Monoclinic GePtS2Se2 from first principles

This crystal was derived from SnPtS2Se2 (P2/m; itself made from PtSe2 by substitution) by replacing Sn by Hf, then replacing Hf by Ge.

How was it computed?
The geometry is from rVV10 (420 eV cutoff) under symmetry constraints. Single-point runs followed with the hybrid HSEsol and r2SCAN.

Computing times, on virtual CPUs of a shared Intel Xeon (Granite Rapids) server
Method | k-points | One run
rVV10 | 6×10×6 | 2.4 min on 1 CPU
r2SCAN | 6×10×6 | 1.9 min on 1 CPU
HSEsol | 3×5×3 | 2.6 min on 1 CPU
One run is the wall time to compute the 6-atom cell from scratch, at fixed geometry with those k-points, plus any analysis of its bands, orbitals and charges, which differs between methods.

Spin-orbit coupling is left out of the properties listed below, though the crystal holds Pt. The formation energy's elemental references include the S8 molecule. The geometry comes from the rVV10 functional, which tends to make lattice constants too large, by up to about 3%.

Where are the atoms?
data_GePtS2Se2
_symmetry_space_group_name_H-M 'P2/m'
_symmetry_Int_Tables_number 10
_cell_length_a 5.548
_cell_length_b 3.67
_cell_length_c 6.303
_cell_angle_alpha 90
_cell_angle_beta 90.29
_cell_angle_gamma 90
loop_
_atom_site_label
_atom_site_fract_x
_atom_site_fract_y
_atom_site_fract_z
S1 0.2377 0 0.3238
Se1 0.7402 0.5 0.1623
Ge1 0 0.5 0.5
Pt1 0 0 0

Ge has 4 S at 2.52 and 2 Se at 2.56 Å; Pt has 2 S at 2.42 and 4 Se at 2.55 Å.

What does the calculation predict?
Property | Method and value
Band gap (eV) | rVV10 gives 0.24, HSEsol gives 0.74, r2SCAN gives 0.47
Formation energy (eV/atom) | rVV10 gives −0.360
Volume per atom (Å³) | rVV10 gives 21.39

The rVV10 gap is so narrow that the bands may be crossed or inverted.